Relaxed structures: ScCuIn

Films of ScCuIn with (11-20) faces were cut to different thicknesses. Each has the bulk's composition, and bare surfaces. The in-plane lattice was held at the bulk's, and all atoms relaxed.

The (11-20) surface of ScCuIn (P63/mmc), 4.5 Å film, relaxed in r2SCAN:
12
Lattice="6.3973 0 0 0 7.7942 0 0 0 15.2438" pbc="T T F"
In 1.599 1.355 6.205
In 4.798 6.439 6.205
Cu 4.798 1.333 6.57
Cu 1.599 6.461 6.57
Sc 0 3.897 6.873
Sc 3.199 3.897 6.873
Sc 0 0 8.371
Sc 3.199 0 8.371
Cu 1.599 2.564 8.674
Cu 4.798 5.23 8.674
In 4.798 2.542 9.039
In 1.599 5.252 9.039

The (11-20) surface of ScCuIn (P63/mmc), 4.5 Å film, relaxed in PBEsol:
12
Lattice="6.2445 0 0 0 7.7722 0 0 0 15.2438" pbc="T T F"
In 1.561 1.335 6.207
In 4.683 6.437 6.207
Cu 4.683 1.344 6.578
Cu 1.561 6.428 6.578
Sc 0 3.886 6.855
Sc 3.122 3.886 6.855
Sc 0 0 8.389
Sc 3.122 0 8.389
Cu 1.561 2.542 8.666
Cu 4.683 5.231 8.666
In 4.683 2.551 9.037
In 1.561 5.221 9.037

The (11-20) surface of ScCuIn (P63/mmc), 6.7 Å film, relaxed in r2SCAN:
18
Lattice="6.3973 0 0 0 7.7942 0 0 0 17.4875" pbc="T T F"
In 1.599 1.291 6.293
In 4.798 6.503 6.293
Sc 0 3.897 6.538
Sc 3.199 3.897 6.538
Cu 4.798 1.296 6.607
Cu 1.599 6.499 6.607
Sc 0 0 8.744
Sc 3.199 0 8.744
Cu 1.599 2.503 8.744
In 4.798 2.676 8.744
In 1.599 5.119 8.744
Cu 4.798 5.291 8.744
Cu 4.798 1.296 10.88
Sc 0 3.897 10.949
Sc 3.199 3.897 10.949
Cu 1.599 6.499 10.88
In 1.599 1.291 11.194
In 4.798 6.503 11.194

The (11-20) surface of ScCuIn (P63/mmc), 6.7 Å film, relaxed in PBEsol:
18
Lattice="6.2445 0 0 0 7.7722 0 0 0 17.4875" pbc="T T F"
In 1.561 1.281 6.305
In 4.683 6.491 6.305
Sc 0 3.886 6.546
Sc 3.122 3.886 6.546
Cu 4.683 1.292 6.611
Cu 1.561 6.48 6.611
Sc 0 0 8.744
Sc 3.122 0 8.744
Cu 1.561 2.498 8.744
In 4.683 2.667 8.744
In 1.561 5.105 8.744
Cu 4.683 5.274 8.744
Cu 4.683 1.292 10.877
Sc 0 3.886 10.942
Sc 3.122 3.886 10.942
Cu 1.561 6.48 10.877
In 1.561 1.281 11.183
In 4.683 6.491 11.183

The (11-20) surface of ScCuIn (P63/mmc), 9.0 Å film, relaxed in r2SCAN:
24
Lattice="6.3973 0 0 0 7.7942 0 0 0 19.7313" pbc="T T F"
In 1.599 1.315 6.224
In 4.798 6.479 6.224
Cu 4.798 1.329 6.601
Sc 0 3.897 6.602
Sc 3.199 3.897 6.602
Cu 1.599 6.465 6.601
Sc 0 0 8.544
Sc 3.199 0 8.544
Cu 1.599 2.554 8.683
Cu 4.798 5.24 8.683
In 4.798 2.654 8.847
In 1.599 5.14 8.847
In 1.599 1.243 10.884
In 4.798 6.551 10.884
Cu 4.798 1.343 11.048
Cu 1.599 6.451 11.048
Sc 0 3.897 11.187
Sc 3.199 3.897 11.187
Sc 0 0 13.13
Sc 3.199 0 13.13
Cu 1.599 2.568 13.13
Cu 4.798 5.226 13.13
In 4.798 2.582 13.507
In 1.599 5.212 13.507

The (11-20) surface of ScCuIn (P63/mmc), 9.0 Å film, relaxed in PBEsol:
24
Lattice="6.2445 0 0 0 7.7722 0 0 0 19.7313" pbc="T T F"
In 1.561 1.3 6.241
In 4.683 6.472 6.241
Cu 4.683 1.329 6.606
Sc 0 3.886 6.604
Sc 3.122 3.886 6.604
Cu 1.561 6.443 6.606
Sc 0 0 8.561
Sc 3.122 0 8.561
Cu 1.561 2.546 8.686
Cu 4.683 5.227 8.686
In 4.683 2.646 8.847
In 1.561 5.127 8.847
In 1.561 1.24 10.884
In 4.683 6.532 10.884
Cu 4.683 1.341 11.045
Cu 1.561 6.432 11.045
Sc 0 3.886 11.17
Sc 3.122 3.886 11.17
Sc 0 0 13.128
Sc 3.122 0 13.128
Cu 1.561 2.557 13.125
Cu 4.683 5.215 13.125
In 4.683 2.586 13.49
In 1.561 5.187 13.49
